Crystal record: CdBe5Se6 (P3m1)

This crystal was built from CdZn5Se6 (P3m1; itself made from ZnSe by substitution) by replacing Zn by Be.

How was it computed?
Structure relaxed by PBEsol in the program VASP. Also run on that structure: the hybrid HSE06@PBE (GPAW) and GLLB-SC (GPAW). Relaxed separately: the machine-learned potential PET-OMAD-S.

Computing times, on virtual CPUs of a shared AMD EPYC server
Method | k-points | One run
PBEsol (VASP) | 8×8×1 | not given
GLLB-SC (GPAW) | 8×8×1 | 85 s on 2 CPUs
HSE06@PBE (GPAW) | 4×4×1 | 56 s on 2 CPUs
PET-OMAD-S | n/a | under 1 s on 1 CPU
One run is the wall time to compute the 12-atom cell from scratch, at fixed geometry with those k-points, plus any analysis of its bands, orbitals and charges, which differs between methods.

Where are the atoms?
The crystal is trigonal, P3m1 (No. 156), with a = 3.705 Å, c = 18.722 Å. Its sites are Be 1b (1/3, 2/3, 0.9920), 1c (2/3, 1/3, 0.1493), 1c (2/3, 1/3, 0.5175), 1b (1/3, 2/3, 0.6758), 1c (2/3, 1/3, 0.8339); Se 1b (1/3, 2/3, 0.1109), 1c (2/3, 1/3, 0.2669), 1b (1/3, 2/3, 0.4791), 1c (2/3, 1/3, 0.6365), 1b (1/3, 2/3, 0.7946), 1c (2/3, 1/3, 0.9527); Cd 1b (1/3, 2/3, 0.3408). Be has 4 Se at 2.20 to 2.26 Å; Cd has 4 Se at 2.55 to 2.59 Å.

What is known of its stability?
At 0 K, PBEsol finds no imaginary vibration at the zone centre.

What does the calculation predict?
Property | Method and value
Band gap (eV) | PBEsol gives 1.42, HSE06@PBE gives 2.38, GLLB-SC gives 2.61
Formation energy (eV/atom) | PBEsol gives −0.691, PET-OMAD-S gives −0.704
Volume per atom (Å³) | PBEsol gives 18.55, PET-OMAD-S gives 18.53
Mean static permittivity | PBEsol gives 8.5
Bulk modulus (GPa) | PBEsol gives 72, PET-OMAD-S gives 69
Harmonic-mean electron mass (m_e) | PBEsol gives 0.331, GLLB-SC gives 0.421

In PBEsol the gap is direct; the valence edge is mainly Se p.